Relaxed structures: ScInN2

One point defect at a time was put into ScInN2: N vacancy (next to 6 Sc); Sc vacancy (site 1 of 2). The perfect cell has 36 atoms. Its lattice was held, and the atoms relaxed.

A neutral N vacancy (next to 6 Sc) in ScInN2 (P-3m1), 36-atom cell, relaxed in PBEsol (VASP):
{"group": "P31m", "cell": {"a": 5.599, "c": 15.748}, "sites": [["In", "1a", 0, 0, 0.3275], ["In", "2b", "1/3", "2/3", 0.3295], ["In", "3c", 0, 0.3332, 0.5008], ["In", "3c", 0, 0.6671, 0.6727], ["N", "1a", 0, 0, 0.5855], ["N", "2b", "1/3", "2/3", 0.0823], ["N", "2b", "1/3", "2/3", 0.5857], ["N", "3c", 0, 0.3309, 0.2402], ["N", "3c", 0, 0.3334, 0.7583], ["N", "3c", 0, 0.6658, 0.9195], ["N", "3c", 0, 0.6666, 0.4132], ["Sc", "1a", 0, 0, 0.839], ["Sc", "2b", "1/3", "2/3", 0.8361], ["Sc", "3c", 0, 0.3494, 0.9968], ["Sc", "3c", 0, 0.6485, 0.165]]}

A neutral Sc vacancy (site 1 of 2) in ScInN2 (P-3m1), 36-atom cell, spin-polarized, relaxed in PBEsol (VASP):
{"group": "P31m", "cell": {"a": 5.599, "c": 15.748}, "sites": [["In", "1a", 0, 0, 0.3264], ["In", "2b", "1/3", "2/3", 0.3265], ["In", "3c", 0, 0.335, 0.5006], ["In", "3c", 0, 0.6762, 0.6769], ["N", "1a", 0, 0, 0.0815], ["N", "1a", 0, 0, 0.5886], ["N", "2b", "1/3", "2/3", 0.0839], ["N", "2b", "1/3", "2/3", 0.5834], ["N", "3c", 0, 0.333, 0.2415], ["N", "3c", 0, 0.3554, 0.754], ["N", "3c", 0, 0.64, 0.9243], ["N", "3c", 0, 0.6682, 0.4137], ["Sc", "2b", "1/3", "2/3", 0.8395], ["Sc", "3c", 0, 0.3239, 0.9955], ["Sc", "3c", 0, 0.6641, 0.16]]}
